Relaxed structures: NbPt

In NbPt, every Pt atom was replaced by Pd or Au. Each began in the structure of NbPt, and the atoms and the lattice relaxed within its symmetry.

NbPt (Pmma), relaxed in LDA (VASP):
{"group": "Pmma", "cell": {"a": 4.581, "b": 2.769, "c": 4.987}, "sites": [["Nb", "2e", 0.25, 0, 0.8223], ["Pt", "2f", 0.25, 0.5, 0.3275]]}

NbPd (Pmma), unstable to distortion according to a learned potential, relaxed in LDA (VASP):
{"group": "Pmma", "cell": {"a": 4.535, "b": 2.77, "c": 4.976}, "sites": [["Nb", "2e", 0.25, 0, 0.8216], ["Pd", "2f", 0.25, 0.5, 0.3314]]}

NbPd (Pmma), unstable to distortion according to a learned potential, relaxed in r2SCAN+SOC (our DFT code):
{"group": "Pmma", "cell": {"a": 4.582, "b": 2.795, "c": 5.046}, "sites": [["Nb", "2e", 0.25, 0, 0.8213], ["Pd", "2f", 0.25, 0.5, 0.3311]]}

NbAu (Pmma), relaxed in r2SCAN+SOC (our DFT code):
{"group": "Pmma", "cell": {"a": 4.68, "b": 2.859, "c": 5.15}, "sites": [["Au", "2f", 0.25, 0.5, 0.3382], ["Nb", "2e", 0.25, 0, 0.8352]]}

NbAu (Pmma), held on the lattice of NbPt, relaxed in LDA (VASP):
{"group": "Pmma", "cell": {"a": 4.581, "b": 2.769, "c": 4.988}, "sites": [["Au", "2f", 0.25, 0.5, 0.3395], ["Nb", "2e", 0.25, 0, 0.8359]]}

NbAu (Pmma), held on the lattice of NbPt, relaxed in r2SCAN+SOC (our DFT code):
{"group": "Pmma", "cell": {"a": 4.623, "b": 2.786, "c": 5.03}, "sites": [["Au", "2f", 0.25, 0.5, 0.339], ["Nb", "2e", 0.25, 0, 0.8355]]}
